Relaxed structures: Pd7Cu

In Pd7Cu, one Cu atom in 4 was replaced by Fe, Co or Zn. All runs used one cell of 32 atoms, in which the atoms and the lattice relaxed.

Fe substituting for Cu in Pd7Cu (Fm-3m), 1 in 4, spin-polarized, relaxed in PBEsol:
{"group": "Pm-3m", "cell": {"a": 7.695}, "sites": [["Cu", "3d", 0, 0, 0.5], ["Fe", "1b", 0.5, 0.5, 0.5], ["Pd", "1a", 0, 0, 0], ["Pd", "3c", 0, 0.5, 0.5], ["Pd", "12i", 0, 0.2501, 0.2501], ["Pd", "12j", 0.2508, 0.2508, 0.5]]}

Fe substituting for Cu in Pd7Cu (Fm-3m), 1 in 4, spin-polarized, relaxed in r2SCAN (doubtful):
{"group": "Pm-3m", "cell": {"a": 7.761}, "sites": [["Cu", "3d", 0, 0, 0.5], ["Fe", "1b", 0.5, 0.5, 0.5], ["Pd", "1a", 0, 0, 0], ["Pd", "3c", 0, 0.5, 0.5], ["Pd", "12i", 0, 0.2501, 0.2501], ["Pd", "12j", 0.2509, 0.2509, 0.5]]}

Co substituting for Cu in Pd7Cu (Fm-3m), 1 in 4, spin-polarized, relaxed in PBEsol:
{"group": "Pm-3m", "cell": {"a": 7.69}, "sites": [["Co", "1b", 0.5, 0.5, 0.5], ["Cu", "3d", 0, 0, 0.5], ["Pd", "1a", 0, 0, 0], ["Pd", "3c", 0, 0.5, 0.5], ["Pd", "12i", 0, 0.2502, 0.2502], ["Pd", "12j", 0.251, 0.251, 0.5]]}

Co substituting for Cu in Pd7Cu (Fm-3m), 1 in 4, spin-polarized, relaxed in r2SCAN (doubtful):
{"group": "Pm-3m", "cell": {"a": 7.759}, "sites": [["Co", "1b", 0.5, 0.5, 0.5], ["Cu", "3d", 0, 0, 0.5], ["Pd", "1a", 0, 0, 0], ["Pd", "3c", 0, 0.5, 0.5], ["Pd", "12i", 0, 0.2502, 0.2502], ["Pd", "12j", 0.2505, 0.2505, 0.5]]}

Zn substituting for Cu in Pd7Cu (Fm-3m), 1 in 4, relaxed in PBEsol:
{"group": "Pm-3m", "cell": {"a": 7.697}, "sites": [["Cu", "3d", 0, 0, 0.5], ["Pd", "1a", 0, 0, 0], ["Pd", "3c", 0, 0.5, 0.5], ["Pd", "12i", 0, 0.2499, 0.2499], ["Pd", "12j", 0.2495, 0.2495, 0.5], ["Zn", "1b", 0.5, 0.5, 0.5]]}

Zn substituting for Cu in Pd7Cu (Fm-3m), 1 in 4, relaxed in r2SCAN:
{"group": "Pm-3m", "cell": {"a": 7.758}, "sites": [["Cu", "3d", 0, 0, 0.5], ["Pd", "1a", 0, 0, 0], ["Pd", "3c", 0, 0.5, 0.5], ["Pd", "12i", 0, 0.2499, 0.2499], ["Pd", "12j", 0.2497, 0.2497, 0.5], ["Zn", "1b", 0.5, 0.5, 0.5]]}
